Relaxed structures: K2TiFeO6

One point defect at a time was put into K2TiFeO6: O vacancy (next to 1 Ti); O vacancy (next to 1 Fe); Fe vacancy. The perfect cell has 40 atoms. Its lattice was held, and the atoms relaxed.

A neutral O vacancy (next to 1 Ti) in K2TiFeO6 (P4mm), 40-atom cell, spin-polarized, relaxed in r2SCAN:
{"group": "I4mm", "cell": {"a": 7.209, "c": 21.252}, "sites": [["Fe", "2a", 0, 0, 0.1358], ["Fe", "2a", 0, 0, 0.6222], ["Fe", "4b", 0, 0.5, 0.1263], ["K", "8c", 0.237, 0.237, 0.7414], ["K", "8c", 0.239, 0.239, 0.0048], ["O", "2a", 0, 0, 0.229], ["O", "2a", 0, 0, 0.6991], ["O", "2a", 0, 0, 0.9561], ["O", "4b", 0, 0.5, 0.2033], ["O", "4b", 0, 0.5, 0.4557], ["O", "8d", 0, 0.2496, 0.8431], ["O", "8d", 0, 0.2497, 0.3426], ["O", "8d", 0, 0.2498, 0.6042], ["O", "8d", 0, 0.2505, 0.1127], ["Ti", "2a", 0, 0, 0.3183], ["Ti", "2a", 0, 0, 0.8744], ["Ti", "4b", 0, 0.5, 0.3739]]}

A neutral O vacancy (next to 1 Ti) in K2TiFeO6 (P4mm), 40-atom cell, spin-polarized, relaxed in PBEsol:
{"group": "I4mm", "cell": {"a": 7.168, "c": 21.317}, "sites": [["Fe", "2a", 0, 0, 0.1361], ["Fe", "2a", 0, 0, 0.622], ["Fe", "4b", 0, 0.5, 0.1262], ["K", "8c", 0.236, 0.236, 0.7437], ["K", "8c", 0.2382, 0.2382, 0.0037], ["O", "2a", 0, 0, 0.2276], ["O", "2a", 0, 0, 0.6989], ["O", "2a", 0, 0, 0.9564], ["O", "4b", 0, 0.5, 0.2032], ["O", "4b", 0, 0.5, 0.4558], ["O", "8d", 0, 0.2486, 0.1123], ["O", "8d", 0, 0.2497, 0.3421], ["O", "8d", 0, 0.2498, 0.8434], ["O", "8d", 0, 0.2507, 0.6039], ["Ti", "2a", 0, 0, 0.318], ["Ti", "2a", 0, 0, 0.8746], ["Ti", "4b", 0, 0.5, 0.3739]]}

A neutral O vacancy (next to 1 Fe) in K2TiFeO6 (P4mm), 40-atom cell, spin-polarized, relaxed in r2SCAN:
{"group": "I4mm", "cell": {"a": 7.209, "c": 21.252}, "sites": [["Fe", "2a", 0, 0, 0.0821], ["Fe", "2a", 0, 0, 0.6236], ["Fe", "4b", 0, 0.5, 0.1191], ["K", "8c", 0.2366, 0.2366, 0.4996], ["K", "8c", 0.241, 0.241, 0.7503], ["O", "2a", 0, 0, 0.4518], ["O", "2a", 0, 0, 0.7012], ["O", "2a", 0, 0, 0.9803], ["O", "4b", 0, 0.5, 0.1969], ["O", "4b", 0, 0.5, 0.4592], ["O", "8d", 0, 0.2402, 0.8565], ["O", "8d", 0, 0.2462, 0.6036], ["O", "8d", 0, 0.2548, 0.3422], ["O", "8d", 0, 0.2554, 0.0969], ["Ti", "2a", 0, 0, 0.3711], ["Ti", "2a", 0, 0, 0.8922], ["Ti", "4b", 0, 0.5, 0.3784]]}

A neutral O vacancy (next to 1 Fe) in K2TiFeO6 (P4mm), 40-atom cell, spin-polarized, relaxed in PBEsol:
{"group": "I4mm", "cell": {"a": 7.168, "c": 21.317}, "sites": [["Fe", "2a", 0, 0, 0.0789], ["Fe", "2a", 0, 0, 0.6233], ["Fe", "4b", 0, 0.5, 0.118], ["K", "8c", 0.2352, 0.2352, 0.4987], ["K", "8c", 0.2384, 0.2384, 0.7543], ["O", "2a", 0, 0, 0.4514], ["O", "2a", 0, 0, 0.7009], ["O", "2a", 0, 0, 0.9836], ["O", "4b", 0, 0.5, 0.1955], ["O", "4b", 0, 0.5, 0.4597], ["O", "8d", 0, 0.2387, 0.858], ["O", "8d", 0, 0.2467, 0.6028], ["O", "8d", 0, 0.2556, 0.0936], ["O", "8d", 0, 0.2556, 0.3423], ["Ti", "2a", 0, 0, 0.3708], ["Ti", "2a", 0, 0, 0.8936], ["Ti", "4b", 0, 0.5, 0.3789]]}

A neutral Fe vacancy in K2TiFeO6 (P4mm), 40-atom cell, spin-polarized, relaxed in r2SCAN:
39
Lattice="0 -7.2086 0 -7.2086 0 0 3.6043 -3.6043 -10.6259" pbc="T T T"
K -1.818 -5.359 -10.613
K 1.79 -5.35 -10.606
O -3.631 -7.173 -9.692
O -0.02 -7.178 -9.733
O -3.634 -3.588 -9.676
O -0.013 -3.593 -9.694
Ti -3.604 -7.205 -7.973
Ti -0.051 -7.207 -8.014
Ti -3.606 -3.555 -7.965
Ti -0.046 -3.558 -7.98
O -3.717 -8.98 -7.369
O 0.062 -8.978 -7.387
O -1.818 -7.052 -7.365
O -1.821 -3.686 -7.358
O 1.764 -7.082 -7.267
O 1.772 -3.711 -7.266
O -3.734 -5.382 -7.227
O 0.074 -5.391 -7.243
K -1.803 -8.972 -5.434
K 1.764 -1.856 -5.362
K -1.827 -5.313 -5.247
K -5.479 -5.336 -4.971
O -3.792 -7.259 -4.507
O -3.567 -3.463 -4.287
O -0.071 -3.469 -4.214
O -1.597 -7.218 -3.211
Fe -3.181 -7.23 -2.993
O 0.755 -1.044 -2.92
Fe -0.042 -3.647 -2.571
Fe -3.603 -3.331 -2.646
O -5.91 -7.267 -2.325
O -3.607 -5.857 -2.23
O -0.065 -5.222 -2.18
O -5.302 -3.566 -2.225
O -3.61 -1.491 -2.218
O -1.932 -3.553 -2.142
O -0.062 -1.825 -2.046
K -5.435 -5.44 -0.132
K -1.813 -5.409 -0.064

A neutral Fe vacancy in K2TiFeO6 (P4mm), 40-atom cell, spin-polarized, relaxed in PBEsol (doubtful):
39
Lattice="0 -7.168 0 -7.168 0 0 3.584 -3.584 -10.6583" pbc="T T T"
K 1.767 -8.938 -10.627
K -1.807 -5.327 -10.599
K 1.778 -5.321 -10.608
O -0.024 -7.117 -9.761
O -3.606 -7.121 -9.734
O -3.61 -3.558 -9.727
O -0.019 -3.57 -9.739
Ti -3.61 -7.129 -8.004
Ti -0.027 -7.129 -8.033
Ti -0.026 -3.555 -8.015
Ti -3.608 -3.548 -8.007
O -3.611 -8.922 -7.363
O -0.025 -8.92 -7.382
O 1.763 -3.573 -7.351
O -1.811 -7.108 -7.344
O 1.756 -7.112 -7.341
O -3.616 -5.339 -7.317
O -0.026 -5.347 -7.317
O -1.814 -3.564 -7.349
K 1.744 -8.98 -5.448
K -1.792 -8.928 -5.426
K -1.831 -5.295 -5.348
K 1.753 -5.283 -5.312
O -3.827 -7.176 -4.49
O -3.583 -3.431 -4.299
O -0.017 -3.528 -4.198
O -1.573 -7.172 -3.254
Fe -3.158 -7.184 -3
O 0.757 -1.021 -2.915
Fe -3.581 -3.291 -2.67
Fe 0.016 -3.674 -2.556
O -5.933 -7.204 -2.297
O -3.567 -5.866 -2.154
O -5.226 -3.597 -2.177
O -3.596 -1.499 -2.246
O -0.074 -5.216 -2.064
O -1.971 -3.574 -2.146
O -0.044 -1.916 -2.038
K -5.395 -5.382 -0.012
